Relaxed structures: MnCo3Al2Ga2

The Al and Ga atoms of MnCo3Al2Ga2 were arranged in different patterns on the sites that they share. All patterns used one cell of 16 atoms with 8 of these sites, and the atoms and the lattice relaxed.

MnCo3Al2Ga2 (P4/mmm), P4/mmm order with 8% unlike pairs, spin-polarized, relaxed in PBEsol (VASP):
{"group": "P4/mmm", "cell": {"a": 2.807, "c": 23.677}, "sites": [["Al", "2h", 0.5, 0.5, 0.0602], ["Al", "2h", 0.5, 0.5, 0.1804], ["Co", "1a", 0, 0, 0], ["Co", "1b", 0, 0, 0.5], ["Co", "2g", 0, 0, 0.1203], ["Co", "2g", 0, 0, 0.3779], ["Ga", "2h", 0.5, 0.5, 0.3163], ["Ga", "2h", 0.5, 0.5, 0.4387], ["Mn", "2g", 0, 0, 0.2491]]}

MnCo3Al2Ga2 (P4/mmm), P4/mmm order with 25% unlike pairs, spin-polarized, relaxed in PBEsol (VASP):
{"group": "P4/mmm", "cell": {"a": 2.813, "c": 23.57}, "sites": [["Al", "2h", 0.5, 0.5, 0.0671], ["Al", "2h", 0.5, 0.5, 0.3098], ["Co", "2g", 0, 0, 0.1278], ["Co", "2g", 0, 0, 0.2487], ["Co", "2g", 0, 0, 0.3702], ["Ga", "2h", 0.5, 0.5, 0.1883], ["Ga", "2h", 0.5, 0.5, 0.4311], ["Mn", "1a", 0, 0, 0], ["Mn", "1b", 0, 0, 0.5]]}

MnCo3Al2Ga2 (P4mm), spin-polarized, relaxed in PBEsol (VASP):
{"group": "P4mm", "cell": {"a": 2.807, "c": 23.657}, "sites": [["Al", "1b", 0.5, 0.5, 0.0682], ["Al", "1b", 0.5, 0.5, 0.1882], ["Al", "1b", 0.5, 0.5, 0.692], ["Al", "1b", 0.5, 0.5, 0.8122], ["Co", "1a", 0, 0, 0.1282], ["Co", "1a", 0, 0, 0.249], ["Co", "1a", 0, 0, 0.3706], ["Co", "1a", 0, 0, 0.6315], ["Co", "1a", 0, 0, 0.7523], ["Co", "1a", 0, 0, 0.8727], ["Ga", "1b", 0.5, 0.5, 0.3097], ["Ga", "1b", 0.5, 0.5, 0.4327], ["Ga", "1b", 0.5, 0.5, 0.5706], ["Ga", "1b", 0.5, 0.5, 0.9331], ["Mn", "1a", 0, 0, 0.5017], ["Mn", "1a", 0, 0, 0.9999]]}

MnCo3Al2Ga2 (P4/mmm), P4/mmm order with 17% unlike pairs, spin-polarized, relaxed in PBEsol (VASP):
{"group": "P4/mmm", "cell": {"a": 2.802, "c": 11.873}, "sites": [["Al", "2h", 0.5, 0.5, 0.3798], ["Co", "1b", 0, 0, 0.5], ["Co", "2g", 0, 0, 0.259], ["Ga", "2h", 0.5, 0.5, 0.1374], ["Mn", "1a", 0, 0, 0]]}
